Relaxed structures: Ta5NbC6

In Ta5NbC6, one Nb atom in 4 was replaced by Mo or Hf. All runs used one cell of 48 atoms, in which the atoms and the lattice relaxed.

Ta5NbC6 (P-3m1), relaxed in PBEsol:
{"group": "P-3m1", "cell": {"a": 3.141, "c": 15.38}, "sites": [["C", "2c", 0, 0, 0.2501], ["C", "2d", "1/3", "2/3", 0.4167], ["C", "2d", "1/3", "2/3", 0.9154], ["Nb", "1a", 0, 0, 0], ["Ta", "1b", 0, 0, 0.5], ["Ta", "2d", "1/3", "2/3", 0.1664], ["Ta", "2d", "1/3", "2/3", 0.6663]]}

Ta5NbC6 (P-3m1), relaxed in HSE06:
{"group": "P-3m1", "cell": {"a": 3.146, "c": 15.415}, "sites": [["C", "2c", 0, 0, 0.25], ["C", "2d", "1/3", "2/3", 0.0845], ["C", "2d", "1/3", "2/3", 0.5833], ["Nb", "1a", 0, 0, 0], ["Ta", "1b", 0, 0, 0.5], ["Ta", "2d", "1/3", "2/3", 0.3337], ["Ta", "2d", "1/3", "2/3", 0.8339]]}

Mo substituting for Nb in Ta5NbC6 (P-3m1), 1 in 4, relaxed in PBEsol:
48
Lattice="6.2771 0 0 -3.1386 5.4361 0 0 0 15.3573" pbc="T T T"
C 1.571 0.904 1.278
C 4.712 0.903 1.277
C 0.003 3.622 1.283
C 3.141 3.624 1.277
Ta 0.003 1.803 2.528
Ta -1.573 4.532 2.528
Ta 1.579 4.532 2.527
Ta 3.141 1.81 2.556
C -1.566 2.716 3.821
C 1.572 2.717 3.821
C -3.136 5.434 3.822
C 0.003 5.434 3.821
Ta 1.569 0.902 5.115
Ta 4.714 0.902 5.115
Ta 0.003 3.622 5.102
Ta 3.142 3.626 5.115
C 0.003 1.812 6.387
C 3.141 1.81 6.387
C -1.565 4.527 6.387
C 1.57 4.527 6.388
Ta -1.566 2.716 7.668
Ta 1.572 2.716 7.668
Ta -3.136 5.434 7.668
Ta 0.003 5.434 7.668
C 1.574 0.905 8.949
C 4.709 0.905 8.949
C 0.003 3.622 8.949
C 3.141 3.62 8.949
Ta 0.003 1.806 10.221
Ta 3.141 1.81 10.235
Ta -1.57 4.53 10.221
Ta 1.575 4.53 10.221
C -1.567 2.716 11.515
C 1.573 2.716 11.515
C -3.136 5.434 11.514
C 0.003 5.435 11.515
Ta 1.565 0.9 12.809
Ta 4.717 0.9 12.809
Ta 0.002 3.622 12.779
Ta 3.142 3.63 12.809
C 0.003 1.809 14.058
C 3.141 1.81 14.054
C -1.568 4.529 14.059
C 1.574 4.529 14.059
Mo 0.005 0.001 15.348
Nb -1.566 2.716 15.347
Nb 1.572 2.716 15.347
Nb 0.002 5.434 15.346

Mo substituting for Nb in Ta5NbC6 (P-3m1), 1 in 4, relaxed in HSE06:
48
Lattice="6.2886 -0.0001 -0.0003 -3.1444 5.4461 0.0001 -0.0007 -0.0002 15.387" pbc="T T T"
C 1.58 0.909 1.282
C 4.714 0.908 1.281
C 0.002 3.629 1.283
C 3.146 3.623 1.281
Ta 0.002 1.8 2.522
Ta -1.582 4.543 2.522
Ta 1.586 4.543 2.522
Ta 3.145 1.813 2.569
C -1.569 2.722 3.826
C 1.573 2.722 3.827
C -3.142 5.444 3.827
C 0.003 5.443 3.826
Ta 1.568 0.902 5.127
Ta 4.726 0.902 5.127
Ta 0.002 3.629 5.106
Ta 3.147 3.636 5.128
C 0.002 1.817 6.4
C 3.147 1.813 6.398
C -1.566 4.534 6.4
C 1.571 4.534 6.4
Ta -1.57 2.721 7.683
Ta 1.574 2.721 7.683
Ta -3.141 5.444 7.683
Ta 0.002 5.444 7.682
C 1.578 0.908 8.966
C 4.716 0.907 8.965
C 0.002 3.629 8.968
C 3.147 3.625 8.966
Ta 0.003 1.806 10.238
Ta -1.576 4.54 10.238
Ta 1.581 4.54 10.238
Ta 3.147 1.813 10.26
C 3.147 0 11.539
C -1.571 2.72 11.539
C 1.576 2.721 11.54
C -3.142 5.444 11.539
Ta 1.564 0.899 12.843
Ta 4.731 0.899 12.843
Ta 0.001 3.629 12.797
Ta 3.147 3.642 12.843
C 0.003 1.82 14.084
C 3.146 1.814 14.082
C -1.564 4.533 14.083
C 1.57 4.534 14.085
Nb -1.571 2.722 15.377
Nb 1.573 2.72 15.377
Mo -3.137 5.445 15.377
Nb 0 5.444 15.375

Hf substituting for Nb in Ta5NbC6 (P-3m1), 1 in 4, relaxed in PBEsol:
{"group": "P-3m1", "cell": {"a": 6.289, "c": 15.407}, "sites": [["C", "2c", 0, 0, 0.2507], ["C", "2d", "1/3", "2/3", 0.0849], ["C", "2d", "1/3", "2/3", 0.5829], ["C", "6i", 0.0003, 0.5002, 0.2508], ["C", "6i", 0.1666, 0.3333, 0.4169], ["C", "6i", 0.1679, 0.3357, 0.9143], ["Hf", "1a", 0, 0, 0], ["Nb", "3e", 0, 0.5, 0], ["Ta", "1b", 0, 0, 0.5], ["Ta", "2d", "1/3", "2/3", 0.3339], ["Ta", "2d", "1/3", "2/3", 0.8325], ["Ta", "3f", 0, 0.5, 0.5], ["Ta", "6i", 0.1669, 0.3339, 0.666], ["Ta", "6i", 0.1672, 0.3344, 0.1673]]}

Hf substituting for Nb in Ta5NbC6 (P-3m1), 1 in 4, relaxed in r2SCAN:
{"group": "P-3m1", "cell": {"a": 6.323, "c": 15.491}, "sites": [["C", "2c", 0, 0, 0.2509], ["C", "2d", "1/3", "2/3", 0.0854], ["C", "2d", "1/3", "2/3", 0.5829], ["C", "6i", 0.0003, 0.5002, 0.2509], ["C", "6i", 0.1666, 0.3332, 0.417], ["C", "6i", 0.1676, 0.3353, 0.914], ["Hf", "1a", 0, 0, 0], ["Nb", "3e", 0, 0.5, 0], ["Ta", "1b", 0, 0, 0.5], ["Ta", "2d", "1/3", "2/3", 0.3341], ["Ta", "2d", "1/3", "2/3", 0.8326], ["Ta", "3f", 0, 0.5, 0.5], ["Ta", "6i", 0.1671, 0.3341, 0.6659], ["Ta", "6i", 0.1673, 0.3346, 0.1674]]}

Hf substituting for Nb in Ta5NbC6 (P-3m1), 1 in 4, relaxed in HSE06:
{"group": "P-3m1", "cell": {"a": 6.302, "c": 15.437}, "sites": [["C", "2c", 0, 0, 0.2507], ["C", "2d", "1/3", "2/3", 0.0848], ["C", "2d", "1/3", "2/3", 0.5829], ["C", "6i", 0.0004, 0.5002, 0.2508], ["C", "6i", 0.1666, 0.3332, 0.4169], ["C", "6i", 0.168, 0.3361, 0.9143], ["Hf", "1a", 0, 0, 0], ["Nb", "3e", 0, 0.5, 0], ["Ta", "1b", 0, 0, 0.5], ["Ta", "2d", "1/3", "2/3", 0.3339], ["Ta", "2d", "1/3", "2/3", 0.8326], ["Ta", "3f", 0, 0.5, 0.5], ["Ta", "6i", 0.1671, 0.3342, 0.666], ["Ta", "6i", 0.1674, 0.3347, 0.1672]]}
